Relaxed structures from a DFT study of Y on Be's site in BeO (P63mc)

They can include metastable forms and reference structures, such as a clean host or a free molecule. Learned potentials proposed many of the starting structures, and made any amorphous part.

A periodic cell (Be111O112Y, charge +1), relaxed in r2SCAN:
224
Lattice="-1.3454 11.6517 -4.3705 -9.4179 6.991 4.3705 9.4179 -2.3303 8.741" pbc="T T T"
O -1.345 8.557 -2.723
O -2.692 10.889 -2.724
O 0.005 10.889 -2.725
O -4.023 13.196 -2.724
Be -1.344 10.102 -2.179
Be -2.739 12.4 -2.051
O 0.002 3.5 -0.658
O -1.382 5.531 -0.538
O -2.697 7.796 -0.535
O 0.002 7.798 -0.534
O -4.037 10.101 -0.532
O -1.345 10.112 -0.529
O 1.348 10.103 -0.533
O -5.378 12.425 -0.531
O -2.72 12.409 -0.452
O -6.703 14.737 -0.535
Y 0.001 1.553 -0.038
Be -1.387 4.029 -0.008
Be -2.711 6.261 0.006
Be 0.002 6.264 -0.002
Be -4.035 8.554 0
Be -1.345 8.56 0.005
Be 1.354 8.557 0.004
Be -5.376 10.877 0.004
Be -2.696 10.86 0.04
Be 0.007 10.86 0.04
Be -6.717 13.199 0
Be -4.048 13.206 0.04
Be -1.343 13.204 0.035
Be -8.042 15.491 0.004
Be -5.366 15.526 0.003
Be -9.312 17.754 -0.01
O -1.328 3.881 1.649
O 1.333 3.879 1.649
O -4.017 8.547 1.65
O -6.683 8.555 1.618
O -8.041 10.905 1.617
O 2.673 10.878 1.65
O -6.714 13.218 1.649
O -4.021 3.877 1.65
O -5.369 6.208 1.654
O -2.686 6.22 1.658
O 0.004 6.219 1.652
O 2.693 6.215 1.66
O -1.338 8.546 1.656
O 1.347 8.545 1.656
O 4.032 8.544 1.656
O -5.373 10.879 1.658
O -2.688 10.867 1.676
O -0.004 10.866 1.676
O -9.417 13.216 1.652
O -4.039 13.21 1.675
O -1.343 13.204 1.675
O -8.065 15.534 1.655
O -5.375 15.539 1.651
O 0.002 1.555 2.018
Be -2.683 3.105 2.194
Be 2.69 3.103 2.194
Be -4.02 5.433 2.189
Be 4.03 5.425 2.191
Be -1.341 5.454 2.196
Be 1.347 5.452 2.198
Be -5.337 7.763 2.178
Be -2.675 7.773 2.193
Be 0.004 7.773 2.192
Be 2.684 7.767 2.193
Be -6.714 10.105 2.166
Be -4.03 10.097 2.196
Be -1.345 10.093 2.207
Be 1.336 10.096 2.198
Be 3.998 10.096 2.178
Be -5.378 12.432 2.195
Be -2.69 12.427 2.201
Be 0.002 12.426 2.201
Be -8.054 12.467 2.176
Be -9.414 14.772 2.187
Be -6.714 14.767 2.19
Be -4.039 14.761 2.2
Be -8.056 17.083 2.193
Be 1.398 0.747 2.32
Be 0.003 3.165 2.322
O -7.73 7.571 3.711
O 6.39 9.902 3.711
O 4.042 0.78 3.839
O -2.673 3.1 3.844
O 2.681 3.096 3.845
O 5.379 3.106 3.839
O -6.662 5.356 3.833
O -4.005 5.423 3.838
O -1.337 5.438 3.844
O 1.345 5.435 3.845
O 4.019 5.41 3.84
O 5.324 7.687 3.832
O -5.279 7.756 3.834
O -2.658 7.767 3.844
O 0.003 7.762 3.844
O 2.67 7.754 3.843
O -6.752 10.083 3.834
O -4.036 10.097 3.845
O 1.319 10.093 3.846
O 3.94 10.087 3.833
O -5.383 12.425 3.844
O -2.689 12.426 3.848
O 0.002 12.426 3.848
O -8.032 12.523 3.834
O -6.711 14.784 3.84
O -4.041 14.756 3.842
O 1.38 0.757 3.919
O 0.004 3.144 3.923
O -1.351 10.094 3.852
Be 4.035 -0.773 4.373
Be 2.709 1.553 4.411
Be 5.383 1.557 4.371
Be -1.351 3.899 4.414
Be 1.358 3.897 4.415
Be 4.03 3.87 4.376
Be -5.336 6.19 4.367
Be -2.674 6.215 4.378
Be 0.004 6.214 4.384
Be 2.685 6.205 4.378
Be 5.356 6.169 4.374
Be 6.628 8.433 4.361
Be -6.578 8.511 4.361
Be -3.983 8.545 4.378
Be -1.33 8.543 4.383
Be 1.335 8.54 4.38
Be 3.999 8.522 4.367
Be 5.238 10.844 4.361
Be -5.375 10.876 4.375
Be -2.691 10.875 4.379
Be -0.012 10.873 4.379
Be 2.643 10.873 4.378
Be -8.026 11.02 4.362
Be -6.7 13.249 4.379
Be -4.034 13.198 4.373
Be -1.343 13.199 4.374
Be 1.349 13.2 4.372
Be -5.376 15.548 4.373
Be -2.691 15.516 4.354
O 6.689 -0.764 5.989
O 2.698 1.557 6.046
O 5.379 1.558 6.026
O 4.037 3.881 6.025
O 6.718 3.901 6.016
O -5.374 6.214 6.019
O -2.682 6.216 6.031
O 0.004 6.213 6.039
O 2.69 6.212 6.032
O 5.377 6.214 6.023
O -6.736 8.534 6.017
O -4.029 8.545 6.026
O -1.337 8.543 6.034
O 1.344 8.542 6.032
O 4.036 8.543 6.017
O -5.392 10.863 6.021
O -2.694 10.87 6.027
O -0.001 10.873 6.027
O 2.691 10.869 6.026
O -4.045 13.185 6.02
O -1.343 13.196 6.028
O 1.358 13.187 6.019
O -2.7 15.495 5.991
O -1.349 3.893 6.052
O 1.356 3.891 6.053
Be 6.72 0.785 6.536
Be 8.058 3.147 6.546
Be -4.059 14.724 6.547
Be -1.343 14.745 6.536
Be 4.036 0.777 6.565
Be 0.003 3.105 6.566
Be 2.7 3.106 6.572
Be 5.381 3.113 6.557
Be -4.028 5.437 6.555
Be -1.34 5.443 6.574
Be 1.347 5.442 6.575
Be 4.037 5.432 6.558
Be 6.723 5.449 6.556
Be -5.363 7.762 6.564
Be -2.685 7.771 6.557
Be 0.003 7.765 6.567
Be 2.691 7.766 6.553
Be 5.369 7.76 6.562
Be -4.036 10.096 6.561
Be -1.345 10.1 6.556
Be 1.342 10.098 6.558
Be 4.025 10.089 6.564
Be -2.693 12.421 6.556
Be 0.005 12.421 6.557
Be 2.701 12.416 6.558
O 4.042 0.774 8.214
O 6.756 0.764 8.204
O 0.003 3.1 8.207
O 2.701 3.103 8.213
O 5.386 3.109 8.211
O -4.036 5.443 8.201
O -1.336 5.445 8.238
O 1.343 5.443 8.239
O 4.044 5.433 8.204
O -2.692 7.774 8.199
O 0.003 7.762 8.234
O 2.7 7.772 8.197
O -1.345 10.105 8.203
O 1.346 10.104 8.203
O -2.691 12.428 8.208
O 0.004 12.428 8.21
O -1.342 14.787 8.204
Be 5.379 1.558 8.743
Be 1.351 3.864 8.725
Be 4.041 3.882 8.742
Be -2.706 6.227 8.723
Be 2.713 6.223 8.722
Be -1.358 8.559 8.721
Be 1.364 8.557 8.72
Be -2.693 10.877 8.737
Be -0.001 10.876 8.738
Be -1.344 13.197 8.74
Be 0.003 6.216 8.763
O 1.36 3.843 10.361
O -1.371 8.576 10.359
O 0.003 6.215 10.53
Be -1.46 5.371 10.843
Be 1.465 5.37 10.843
Be 0.003 7.903 10.844
Be 2.719 3.073 10.918

A periodic cell (Be111O112Y, charge -1), relaxed in r2SCAN:
224
Lattice="-1.3454 11.6517 -4.3705 -9.4179 6.991 4.3705 9.4179 -2.3303 8.741" pbc="T T T"
O -1.357 8.545 -2.728
O -2.7 10.874 -2.736
O 0.001 10.851 -2.705
O -4.039 13.195 -2.737
Be -1.355 10.096 -2.188
Be -2.699 12.421 -2.14
O -0.059 3.65 -0.557
O -4.039 10.098 -0.551
O -5.383 12.426 -0.551
O -1.424 5.573 -0.533
O -2.712 7.807 -0.54
O -0.006 7.801 -0.535
O -1.355 10.107 -0.536
O 1.342 10.097 -0.53
O -2.712 12.415 -0.503
O -6.706 14.727 -0.547
Y 0.048 1.603 -0.3
Be -1.425 4.062 0.028
Be -2.736 6.278 0.004
Be -0.01 6.257 -0.009
Be -4.049 8.565 -0.003
Be -1.356 8.56 -0.003
Be 1.346 8.551 -0.001
Be -2.706 10.868 0.018
Be -0.006 10.862 0.016
Be 2.678 10.872 -0.001
Be -6.713 13.192 -0.004
Be -4.049 13.194 0.015
Be -1.352 13.198 0.006
Be -8.044 15.47 0.001
Be -5.373 15.52 -0.007
Be -9.323 17.718 0.01
Be -5.382 10.874 0.051
O -4.039 3.874 1.642
O -6.638 8.51 1.578
O -4.011 8.548 1.641
O -1.342 8.545 1.649
O -5.282 10.93 1.623
O 2.651 10.871 1.646
O -8.035 11.007 1.579
O -6.702 13.239 1.64
O -5.382 15.543 1.64
O -1.367 3.901 1.675
O 1.341 3.903 1.682
O -5.376 6.2 1.65
O -2.704 6.226 1.658
O -0.006 6.219 1.652
O 2.69 6.213 1.663
O 1.338 8.541 1.653
O 4.013 8.531 1.65
O -2.667 10.872 1.658
O -0.009 10.867 1.66
O -9.425 13.224 1.653
O -4.026 13.223 1.653
O -1.345 13.201 1.656
O -8.072 15.525 1.655
O 0.023 1.568 1.894
Be -2.698 3.098 2.184
Be 2.688 3.095 2.186
Be -4.039 5.431 2.182
Be 4.021 5.406 2.186
Be -1.357 5.455 2.197
Be 1.339 5.451 2.204
Be -5.343 7.771 2.171
Be -2.688 7.78 2.186
Be -0.007 7.769 2.184
Be 2.675 7.757 2.19
Be -4.063 10.118 2.174
Be -1.353 10.096 2.192
Be 1.321 10.093 2.19
Be 3.976 10.089 2.176
Be -5.377 12.392 2.171
Be -2.698 12.424 2.181
Be -0.007 12.425 2.188
Be -8.037 12.487 2.174
Be -9.426 14.766 2.185
Be -6.716 14.764 2.183
Be -4.047 14.752 2.179
Be -8.07 17.075 2.193
Be 1.368 0.756 2.259
Be -0.002 3.138 2.262
Be -7.252 9.803 2.395
O 6.348 9.87 3.685
O 4.04 0.771 3.844
O -2.686 3.096 3.832
O 2.677 3.09 3.844
O 5.376 3.095 3.838
O -6.658 5.311 3.835
O -4.013 5.417 3.83
O -1.348 5.44 3.842
O 4.01 5.397 3.84
O -7.678 7.465 3.79
O 2.659 7.748 3.839
O 5.308 7.663 3.829
O -5.266 7.752 3.835
O -2.66 7.768 3.838
O -0.003 7.761 3.836
O -4.032 10.095 3.844
O -1.354 10.091 3.843
O 1.307 10.089 3.84
O 3.92 10.079 3.828
O -5.386 12.426 3.839
O -2.695 12.422 3.837
O -0.008 12.423 3.837
O -8.022 12.55 3.838
O -4.062 14.74 3.82
O -6.716 14.786 3.837
O 1.364 0.756 3.889
O -0.006 3.128 3.888
O 1.335 5.436 3.85
O -6.745 10.087 3.932
Be 6.625 8.448 4.349
Be -2.715 15.496 4.339
Be 2.695 1.545 4.392
Be 5.385 1.547 4.374
Be -1.356 3.886 4.387
Be 1.343 3.885 4.393
Be 4.023 3.858 4.373
Be -5.355 6.184 4.355
Be -2.687 6.216 4.367
Be -0.007 6.213 4.381
Be 2.679 6.199 4.377
Be 5.35 6.157 4.372
Be -6.592 8.478 4.393
Be -3.988 8.548 4.371
Be -1.335 8.541 4.377
Be 1.328 8.536 4.377
Be 3.997 8.515 4.362
Be 5.255 10.825 4.35
Be -5.386 10.867 4.354
Be -2.7 10.87 4.368
Be -0.022 10.871 4.372
Be 2.636 10.869 4.371
Be -8.05 11.038 4.405
Be -6.696 13.247 4.374
Be -4.048 13.185 4.36
Be -1.354 13.198 4.368
Be 1.336 13.202 4.369
Be -5.384 15.542 4.364
O 6.628 -0.782 5.97
O 2.691 1.55 6.035
O 5.375 1.552 6.025
O -1.355 3.882 6.023
O 1.345 3.885 6.035
O 4.027 3.871 6.021
O 6.712 3.887 6.011
O -5.385 6.205 6.014
O -2.697 6.217 6.013
O -0.007 6.209 6.026
O 2.685 6.207 6.023
O 5.372 6.202 6.016
O -6.715 8.519 6.046
O -4.027 8.54 6.028
O -1.34 8.537 6.028
O 1.338 8.537 6.023
O 4.03 8.538 6.007
O -5.387 10.856 6.03
O -2.693 10.858 6.023
O -0.008 10.865 6.018
O 2.68 10.866 6.013
O -4.06 13.156 6.014
O -1.351 13.18 6.02
O 1.345 13.181 6.011
O -2.755 15.417 5.97
Be 6.737 0.768 6.535
Be -4.04 5.434 6.543
Be -1.36 5.428 6.548
Be -2.698 12.409 6.549
Be 2.688 12.414 6.549
Be -4.08 14.69 6.545
Be -1.349 14.75 6.524
Be 4.031 0.772 6.558
Be -0.006 3.101 6.553
Be 2.685 3.103 6.566
Be 5.376 3.105 6.555
Be 8.063 3.117 6.555
Be 1.338 5.436 6.573
Be 4.032 5.426 6.553
Be 6.716 5.437 6.553
Be -5.366 7.754 6.566
Be -2.687 7.766 6.557
Be 0 7.755 6.576
Be 2.69 7.764 6.56
Be 5.369 7.761 6.557
Be -4.041 10.089 6.557
Be -1.347 10.089 6.561
Be 1.338 10.094 6.554
Be 4.027 10.086 6.557
Be -0.003 12.416 6.551
O 4.027 0.772 8.206
O 6.738 0.763 8.204
O -0.009 3.095 8.193
O 2.685 3.101 8.206
O 5.369 3.107 8.207
O -4.059 5.436 8.188
O -1.39 5.409 8.174
O 1.334 5.434 8.212
O 4.042 5.426 8.185
O 0.001 7.744 8.223
O -2.693 7.764 8.2
O 2.695 7.77 8.188
O -1.347 10.089 8.207
O 1.344 10.11 8.185
O -2.699 12.41 8.201
O -0.006 12.414 8.204
O -1.358 14.758 8.195
Be 5.37 1.55 8.734
Be 4.023 3.882 8.742
Be -2.723 6.211 8.711
Be 2.709 6.224 8.722
Be 1.367 8.558 8.724
Be -2.694 10.86 8.739
Be -0.002 10.864 8.742
Be -1.355 13.19 8.732
Be 1.336 3.88 8.752
Be -0.051 6.166 8.763
Be -1.336 8.531 8.755
O 1.345 3.84 10.369
O -0.206 6.013 10.355
O -1.355 8.548 10.38
Be -1.533 5.301 10.808
Be 2.688 3.09 10.92
Be 1.423 5.537 10.897
Be 0.161 7.882 10.95

A periodic cell (Be111O112Y, charge -3), relaxed in r2SCAN:
224
Lattice="-1.3454 11.6517 -4.3705 -9.4179 6.991 4.3705 9.4179 -2.3303 8.741" pbc="T T T"
O -1.352 8.554 -2.728
O -2.698 10.859 -2.718
O 0.002 10.858 -2.717
O -4.043 13.187 -2.71
Be -1.351 10.103 -2.195
Be -2.691 12.427 -2.153
O -1.429 5.607 -0.529
O -2.71 7.822 -0.539
O -0.001 7.816 -0.533
O -4.04 10.1 -0.548
O -1.348 10.111 -0.536
O 1.343 10.105 -0.539
O -5.383 12.426 -0.546
O -2.711 12.413 -0.498
O -6.696 14.721 -0.543
Y -0.001 1.655 -0.405
O 0.001 3.764 -0.429
Be -2.741 6.285 0
Be 0 6.255 -0.013
Be -4.05 8.567 -0.003
Be -1.353 8.566 -0.004
Be 1.354 8.562 -0.004
Be -2.705 10.87 0.014
Be -0.001 10.872 0.007
Be -6.714 13.186 0
Be -4.046 13.195 0.016
Be -1.349 13.202 -0.006
Be -8.036 15.47 0.001
Be -5.368 15.523 -0.008
Be -9.326 17.735 -0.017
Be -1.403 4.08 0.069
Be -5.387 10.874 0.054
O -4.03 3.871 1.645
O -5.357 6.192 1.647
O -6.657 8.504 1.567
O -1.34 8.548 1.65
O -4.015 8.552 1.641
O -5.262 10.948 1.614
O 2.664 10.871 1.636
O -8.05 11.043 1.602
O -1.349 13.201 1.65
O -6.692 13.255 1.639
O -5.371 15.552 1.637
O -1.367 3.925 1.716
O 1.368 3.919 1.717
O -2.697 6.237 1.663
O 0.001 6.226 1.657
O 2.698 6.223 1.665
O 1.34 8.546 1.65
O 4.014 8.53 1.651
O -2.661 10.87 1.657
O -0.004 10.865 1.655
O -4.019 13.231 1.654
O -9.418 13.265 1.655
O -8.06 15.536 1.657
O -0.003 1.586 1.881
Be 1.34 0.776 2.215
Be -2.692 3.099 2.183
Be -0.001 3.137 2.247
Be 2.692 3.09 2.186
Be -4.028 5.427 2.174
Be 4.022 5.397 2.18
Be -1.352 5.466 2.209
Be 1.35 5.459 2.211
Be -5.365 7.774 2.165
Be -2.692 7.785 2.185
Be 0 7.774 2.183
Be 2.686 7.771 2.188
Be -4.067 10.121 2.168
Be -1.347 10.099 2.188
Be 1.341 10.103 2.183
Be 4.021 10.109 2.168
Be -5.375 12.4 2.169
Be -2.694 12.426 2.177
Be -0.006 12.427 2.182
Be -8.034 12.501 2.185
Be -9.418 14.784 2.185
Be -6.703 14.776 2.185
Be -4.035 14.76 2.187
Be -8.068 17.09 2.182
Be -7.406 9.77 2.374
O -7.675 7.458 3.741
O 6.328 9.787 3.739
O 4.033 0.766 3.823
O -2.684 3.097 3.839
O 2.685 3.083 3.842
O 5.38 3.108 3.818
O -6.639 5.302 3.839
O -4.005 5.421 3.828
O 4.005 5.388 3.832
O 5.292 7.63 3.838
O -5.269 7.755 3.829
O -2.659 7.775 3.836
O 0 7.767 3.836
O 2.66 7.755 3.836
O -4.035 10.097 3.834
O -1.35 10.091 3.839
O 1.314 10.09 3.835
O 3.927 10.082 3.827
O -5.379 12.427 3.835
O -2.692 12.419 3.83
O -0.002 12.416 3.832
O -7.988 12.597 3.843
O -4.055 14.742 3.82
O -6.703 14.809 3.836
O 1.357 0.759 3.869
O -0.001 3.133 3.888
O 1.34 5.444 3.853
O -1.341 5.452 3.852
O -6.772 10.08 3.906
Be -5.355 6.189 4.349
Be -5.405 10.855 4.33
Be 4.037 -0.771 4.366
Be 2.697 1.537 4.386
Be 5.385 1.552 4.421
Be -1.349 3.888 4.382
Be 1.351 3.88 4.384
Be 4.029 3.852 4.376
Be 5.346 6.145 4.37
Be -2.686 6.222 4.369
Be 0.001 6.219 4.386
Be 2.688 6.205 4.373
Be 6.633 8.414 4.355
Be -6.63 8.472 4.367
Be -1.333 8.543 4.381
Be 1.335 8.54 4.379
Be 4.01 8.519 4.356
Be -3.997 8.55 4.367
Be 5.285 10.805 4.368
Be -2.702 10.87 4.363
Be -0.012 10.871 4.369
Be 2.654 10.871 4.364
Be -8.013 11.069 4.441
Be -4.042 13.19 4.363
Be -1.346 13.196 4.369
Be 1.359 13.19 4.361
Be -6.676 13.272 4.374
Be -2.696 15.511 4.39
Be -5.366 15.556 4.371
O 2.66 1.544 6.023
O 5.259 1.624 5.979
O -1.349 3.884 6.014
O 1.347 3.875 6.014
O 4.013 3.901 6.013
O 6.693 3.934 6.003
O -5.381 6.212 6.006
O -2.697 6.225 6.005
O 0.001 6.21 6.02
O 2.696 6.22 6.007
O 5.368 6.21 6.016
O -6.723 8.522 6.03
O -4.029 8.54 6.018
O -1.335 8.534 6.027
O 1.338 8.535 6.027
O 4.031 8.537 6.01
O -5.39 10.848 6.013
O 2.691 10.85 6.015
O -2.694 10.85 6.01
O 0 10.853 6.011
O -4.068 13.131 6.01
O -1.346 13.14 6.012
O 1.379 13.13 6.007
O -2.773 15.335 5.987
Be 4.064 0.795 6.535
Be 5.373 3.077 6.535
Be -4.036 5.443 6.543
Be -1.358 5.43 6.546
Be 1.36 5.424 6.546
Be 6.708 5.455 6.549
Be -2.698 12.404 6.543
Be 0.008 12.406 6.545
Be 2.711 12.395 6.545
Be -1.344 14.737 6.509
Be -0.001 3.104 6.554
Be 2.695 3.095 6.553
Be 8.034 3.179 6.554
Be 4.033 5.428 6.552
Be 0.002 7.746 6.598
Be -5.375 7.761 6.56
Be -2.688 7.772 6.568
Be 2.69 7.766 6.566
Be 5.371 7.763 6.558
Be -4.042 10.087 6.552
Be -1.344 10.09 6.554
Be 1.343 10.089 6.558
Be 4.034 10.08 6.562
Be -4.073 14.685 6.554
Be 7.411 0.446 6.744
O -1.397 5.407 8.14
O 1.398 5.402 8.14
O 4.04 0.763 8.199
O -0.001 3.088 8.188
O 2.71 3.08 8.187
O 5.38 3.11 8.205
O -4.053 5.443 8.177
O 4.056 5.427 8.186
O 0.001 7.726 8.24
O -2.691 7.776 8.194
O 2.693 7.771 8.194
O -1.341 10.107 8.184
O 1.342 10.107 8.187
O -2.697 12.41 8.195
O 0.006 12.413 8.2
O -1.346 14.735 8.196
O 6.774 0.76 8.276
Be 5.404 1.536 8.697
Be 4.035 3.871 8.733
Be 0.002 6.082 8.743
Be -2.705 6.224 8.715
Be 2.708 6.214 8.716
Be -2.696 10.863 8.735
Be -0.001 10.868 8.746
Be -1.347 13.19 8.724
Be 1.355 3.855 8.761
Be -1.346 8.549 8.764
Be 1.348 8.547 8.764
O 0 5.54 10.168
O -2.759 6.175 10.307
O -1.366 8.712 10.342
O 1.426 3.678 10.356
Be 2.729 3.034 10.921
Be -1.415 5.424 10.851
Be 1.413 5.441 10.856
Be 0.001 7.983 11.058

A periodic cell (Be111O112Y, charge -2, atomic moments summing to 0.7 μB), relaxed in r2SCAN:
224
Lattice="-1.3454 11.6517 -4.3705 -9.4179 6.991 4.3705 9.4179 -2.3303 8.741" pbc="T T T"
O -1.34 8.556 -2.727
O -2.693 10.855 -2.711
O 0.014 10.868 -2.732
O -4.042 13.184 -2.7
Be -1.34 10.106 -2.196
Be -2.683 12.427 -2.158
O 0.023 3.772 -0.455
O -1.42 5.607 -0.526
O -2.704 7.823 -0.535
O 0.008 7.815 -0.531
O -4.048 10.103 -0.528
O -1.344 10.112 -0.535
O 1.351 10.105 -0.54
O -5.38 12.408 -0.526
O -2.706 12.41 -0.498
O -6.692 14.715 -0.536
Y 0.011 1.659 -0.413
Be -2.733 6.283 0.004
Be 0.008 6.259 -0.008
Be -4.04 8.56 -0.002
Be -1.344 8.566 -0.003
Be 1.362 8.564 -0.001
Be -5.395 10.863 0.02
Be -2.697 10.871 0.009
Be 0.007 10.874 0.005
Be -6.716 13.181 0.003
Be -4.036 13.189 0.013
Be -8.031 15.472 0.005
Be -5.36 15.515 -0.004
Be -9.316 17.757 -0.025
Be -1.39 4.08 0.07
O -5.351 6.189 1.648
O -6.655 8.522 1.589
O -4.011 8.547 1.647
O 2.673 10.871 1.637
O -8.053 10.955 1.636
O -6.699 13.229 1.646
O -1.348 13.193 1.649
O -5.366 15.538 1.642
O -4.025 3.869 1.652
O -1.353 3.922 1.712
O 1.383 3.918 1.702
O -2.689 6.234 1.666
O 0.012 6.226 1.658
O 2.713 6.227 1.667
O -1.335 8.547 1.652
O 1.352 8.546 1.652
O 4.036 8.536 1.653
O -5.393 10.864 1.666
O -2.693 10.864 1.659
O -0.006 10.863 1.654
O -4.035 13.195 1.659
O -9.409 13.252 1.659
O -8.053 15.533 1.657
O 0.001 1.585 1.877
Be 1.347 0.782 2.21
Be -2.682 3.097 2.184
Be 0.011 3.133 2.242
Be 2.701 3.092 2.189
Be -4.014 5.42 2.18
Be 4.04 5.412 2.188
Be -1.339 5.463 2.211
Be 1.363 5.46 2.21
Be -5.34 7.752 2.173
Be -2.677 7.777 2.192
Be 0.011 7.774 2.186
Be 2.702 7.776 2.191
Be -6.818 10.055 2.199
Be -4.049 10.095 2.187
Be -1.345 10.095 2.189
Be 1.348 10.102 2.184
Be 4.032 10.112 2.172
Be -5.383 12.415 2.19
Be -2.688 12.421 2.182
Be 0.001 12.421 2.18
Be -8.048 12.482 2.193
Be -9.409 14.782 2.188
Be -6.703 14.771 2.19
Be -4.032 14.751 2.189
Be -8.058 17.092 2.182
O -7.661 7.489 3.682
O 4.04 0.767 3.82
O -2.676 3.089 3.845
O 2.694 3.083 3.839
O 5.389 3.11 3.821
O -6.636 5.312 3.836
O -3.995 5.414 3.834
O 4.019 5.394 3.834
O 5.311 7.639 3.837
O -5.256 7.75 3.829
O -2.65 7.769 3.841
O 0.009 7.765 3.839
O 2.673 7.755 3.839
O 6.335 9.799 3.753
O -4.028 10.095 3.837
O -1.346 10.09 3.839
O 1.321 10.088 3.837
O 3.934 10.083 3.832
O -5.366 12.424 3.84
O -2.683 12.417 3.831
O 0.006 12.414 3.832
O -7.974 12.598 3.842
O -4.039 14.741 3.824
O -6.691 14.808 3.838
O 1.365 0.761 3.863
O 0.008 3.132 3.886
O -1.331 5.446 3.854
O 1.351 5.441 3.851
O -6.746 10.084 3.859
Be 4.046 -0.771 4.367
Be 0.005 1.549 4.36
Be 2.705 1.535 4.384
Be 5.391 1.552 4.422
Be -1.34 3.884 4.385
Be 1.359 3.878 4.383
Be 4.038 3.855 4.376
Be -5.339 6.182 4.355
Be -2.672 6.214 4.377
Be 0.011 6.215 4.387
Be 2.697 6.205 4.372
Be 5.359 6.152 4.371
Be 6.644 8.426 4.365
Be -6.611 8.478 4.351
Be -3.982 8.541 4.377
Be -1.323 8.539 4.383
Be 1.344 8.538 4.378
Be 4.022 8.521 4.356
Be 5.288 10.807 4.378
Be -5.379 10.863 4.369
Be -2.687 10.87 4.37
Be -0.004 10.867 4.369
Be 2.659 10.868 4.366
Be -8 11.075 4.433
Be -4.024 13.194 4.372
Be -1.335 13.19 4.369
Be 1.37 13.179 4.357
Be -6.668 13.278 4.383
Be -2.684 15.51 4.38
Be -5.355 15.558 4.375
O 2.667 1.54 6.022
O 5.27 1.622 5.983
O -1.345 3.874 6.022
O 1.355 3.87 6.016
O 4.02 3.901 6.014
O 6.697 3.941 6.006
O -5.369 6.208 6.006
O -2.683 6.215 6.016
O 0.009 6.204 6.025
O 2.702 6.216 6.012
O 5.374 6.215 6.022
O -6.714 8.528 6.01
O -4.018 8.539 6.021
O -1.328 8.533 6.029
O 1.344 8.531 6.03
O 4.037 8.533 6.017
O 2.696 10.845 6.025
O -5.376 10.855 6.016
O -2.684 10.855 6.013
O 0.008 10.851 6.014
O -1.332 13.15 6.014
O 1.386 13.13 6.009
O -4.045 13.153 6.013
O -2.722 15.394 5.985
Be 4.073 0.791 6.536
Be 0.006 3.096 6.548
Be 2.706 3.088 6.545
Be 5.379 3.077 6.536
Be -4.025 5.437 6.55
Be 1.366 5.419 6.544
Be -2.686 12.408 6.548
Be 0.018 12.4 6.549
Be 2.719 12.389 6.55
Be -1.337 14.729 6.516
Be 8.029 3.195 6.559
Be -1.341 5.426 6.562
Be 4.04 5.427 6.551
Be 6.716 5.461 6.551
Be 0.006 7.743 6.595
Be -5.366 7.759 6.558
Be -2.679 7.767 6.572
Be 2.692 7.761 6.557
Be 5.376 7.763 6.559
Be -4.027 10.086 6.56
Be -1.337 10.089 6.557
Be 1.348 10.082 6.563
Be 4.038 10.075 6.564
Be -4.042 14.715 6.554
Be 7.384 0.459 6.752
O 4.049 0.76 8.203
O 0.012 3.081 8.186
O 2.722 3.071 8.184
O 5.388 3.11 8.208
O -4.036 5.441 8.182
O -1.358 5.408 8.174
O 1.406 5.391 8.15
O 4.06 5.425 8.194
O 0.004 7.726 8.243
O -2.683 7.774 8.197
O 2.691 7.761 8.2
O -1.337 10.11 8.186
O 1.345 10.091 8.204
O -2.684 12.416 8.197
O 0.016 12.412 8.204
O -1.329 14.746 8.191
O 6.777 0.765 8.284
Be 5.409 1.536 8.704
Be 1.373 3.832 8.721
Be 4.048 3.863 8.729
Be -2.691 6.225 8.724
Be 2.713 6.199 8.709
Be -2.69 10.869 8.737
Be 0.002 10.867 8.748
Be -1.335 13.194 8.727
Be 0.034 6.101 8.767
Be 1.332 8.53 8.763
Be -1.349 8.555 8.759
O 1.444 3.69 10.34
O 0.113 5.689 10.251
O -2.74 6.18 10.315
O -1.37 8.728 10.343
Be 1.498 5.269 10.808
Be 2.751 3.013 10.921
Be -1.38 5.455 10.869
Be -0.063 8.038 11.068
